Relaxed structures: Ti2Sn

In Ti2Sn, one Sn atom in 12 was replaced by Mg, Co or W. All runs used one cell of 36 atoms, in which the atoms and the lattice relaxed.

Mg substituting for Sn in Ti2Sn (P63/mmc), 1 in 12, relaxed in r2SCAN:
{"group": "P-62m", "cell": {"a": 8.184, "c": 11.267}, "sites": [["Mg", "1a", 0, 0, 0], ["Sn", "1b", 0, 0, 0.5], ["Sn", "2c", "1/3", "2/3", 0], ["Sn", "2d", "1/3", "2/3", 0.5], ["Sn", "6i", 0, 0.3312, 0.2489], ["Ti", "2e", 0, 0, 0.2497], ["Ti", "3f", 0, 0.3299, 0], ["Ti", "3g", 0, 0.3334, 0.5], ["Ti", "4h", "1/3", "2/3", 0.2511], ["Ti", "6i", 0, 0.6632, 0.1262], ["Ti", "6i", 0, 0.6664, 0.3761]]}

Mg substituting for Sn in Ti2Sn (P63/mmc), 1 in 12, relaxed in PBEsol:
{"group": "P-62m", "cell": {"a": 8.126, "c": 11.142}, "sites": [["Mg", "1b", 0, 0, 0.5], ["Sn", "1a", 0, 0, 0], ["Sn", "2c", "1/3", "2/3", 0], ["Sn", "2d", "1/3", "2/3", 0.5], ["Sn", "6i", 0, 0.6688, 0.2509], ["Ti", "2e", 0, 0, 0.2507], ["Ti", "3f", 0, 0.6667, 0], ["Ti", "3g", 0, 0.6702, 0.5], ["Ti", "4h", "1/3", "2/3", 0.249], ["Ti", "6i", 0, 0.3337, 0.1239], ["Ti", "6i", 0, 0.3368, 0.3737]]}

Co substituting for Sn in Ti2Sn (P63/mmc), 1 in 12, relaxed in r2SCAN:
{"group": "P-62m", "cell": {"a": 8.139, "c": 11.261}, "sites": [["Co", "1b", 0, 0, 0.5], ["Sn", "1a", 0, 0, 0], ["Sn", "2c", "1/3", "2/3", 0], ["Sn", "2d", "1/3", "2/3", 0.5], ["Sn", "6i", 0, 0.3305, 0.2495], ["Ti", "2e", 0, 0, 0.2878], ["Ti", "3f", 0, 0.3353, 0], ["Ti", "3g", 0, 0.2927, 0.5], ["Ti", "4h", "1/3", "2/3", 0.2474], ["Ti", "6i", 0, 0.6647, 0.372], ["Ti", "6i", 0, 0.6705, 0.1255]]}

Co substituting for Sn in Ti2Sn (P63/mmc), 1 in 12, relaxed in PBEsol:
{"group": "P-62m", "cell": {"a": 8.078, "c": 11.14}, "sites": [["Co", "1a", 0, 0, 0], ["Sn", "1b", 0, 0, 0.5], ["Sn", "2c", "1/3", "2/3", 0], ["Sn", "2d", "1/3", "2/3", 0.5], ["Sn", "6i", 0, 0.6694, 0.2506], ["Ti", "2e", 0, 0, 0.212], ["Ti", "3f", 0, 0.7057, 0], ["Ti", "3g", 0, 0.6647, 0.5], ["Ti", "4h", "1/3", "2/3", 0.2524], ["Ti", "6i", 0, 0.33, 0.3741], ["Ti", "6i", 0, 0.3342, 0.1275]]}

W substituting for Sn in Ti2Sn (P63/mmc), 1 in 12, relaxed in r2SCAN:
{"group": "P31m", "cell": {"a": 8.127, "c": 11.334}, "sites": [["Sn", "1a", 0, 0, 0.0856], ["Sn", "2b", "1/3", "2/3", 0.1276], ["Sn", "2b", "1/3", "2/3", 0.6272], ["Sn", "3c", 0, 0.3212, 0.8864], ["Sn", "3c", 0, 0.3228, 0.3898], ["Ti", "1a", 0, 0, 0.3297], ["Ti", "1a", 0, 0, 0.7971], ["Ti", "2b", "1/3", "2/3", 0.3723], ["Ti", "2b", "1/3", "2/3", 0.8765], ["Ti", "3c", 0, 0.3136, 0.6411], ["Ti", "3c", 0, 0.3309, 0.1421], ["Ti", "3c", 0, 0.6554, 0.7549], ["Ti", "3c", 0, 0.6561, 0.0036], ["Ti", "3c", 0, 0.6602, 0.2502], ["Ti", "3c", 0, 0.6623, 0.504], ["W", "1a", 0, 0, 0.5683]]}

W substituting for Sn in Ti2Sn (P63/mmc), 1 in 12, relaxed in PBEsol:
{"group": "P31m", "cell": {"a": 8.046, "c": 11.258}, "sites": [["Sn", "1a", 0, 0, 0.9211], ["Sn", "2b", "1/3", "2/3", 0.3749], ["Sn", "2b", "1/3", "2/3", 0.875], ["Sn", "3c", 0, 0.3205, 0.6072], ["Sn", "3c", 0, 0.3211, 0.1111], ["Ti", "1a", 0, 0, 0.2036], ["Ti", "1a", 0, 0, 0.6777], ["Ti", "2b", "1/3", "2/3", 0.1273], ["Ti", "2b", "1/3", "2/3", 0.6309], ["Ti", "3c", 0, 0.3118, 0.3559], ["Ti", "3c", 0, 0.3289, 0.8535], ["Ti", "3c", 0, 0.6547, 0.9969], ["Ti", "3c", 0, 0.6565, 0.2449], ["Ti", "3c", 0, 0.6595, 0.7493], ["Ti", "3c", 0, 0.6611, 0.4957], ["W", "1a", 0, 0, 0.4338]]}
